Relaxed structures: LiIn

In LiIn, every In atom was replaced by Al, Ga, Cd or Pb. Each began in the structure of LiIn, and the atoms and the lattice relaxed within its symmetry.

LiIn (Fd-3m), unstable to distortion according to a learned potential, relaxed in PBE (VASP):
{"group": "Fd-3m", "origin": 2, "cell": {"a": 6.895}, "sites": [["In", "8b", 0.125, 0.125, 0.625], ["Li", "8a", 0.125, 0.125, 0.125]]}

LiGa (Fd-3m), relaxed in PBE (VASP):
{"group": "Fd-3m", "origin": 2, "cell": {"a": 6.254}, "sites": [["Ga", "8b", 0.125, 0.125, 0.625], ["Li", "8a", 0.125, 0.125, 0.125]]}

LiPb (Fd-3m), unstable to distortion according to a learned potential, relaxed in PBE (VASP):
{"group": "Fd-3m", "origin": 2, "cell": {"a": 7.441}, "sites": [["Li", "8a", 0.125, 0.125, 0.125], ["Pb", "8b", 0.125, 0.125, 0.625]]}

LiPb (Fd-3m), held on the lattice of LiIn, relaxed in PBE (VASP):
{"group": "Fd-3m", "origin": 2, "cell": {"a": 6.895}, "sites": [["Li", "8a", 0.125, 0.125, 0.125], ["Pb", "8b", 0.125, 0.125, 0.625]]}
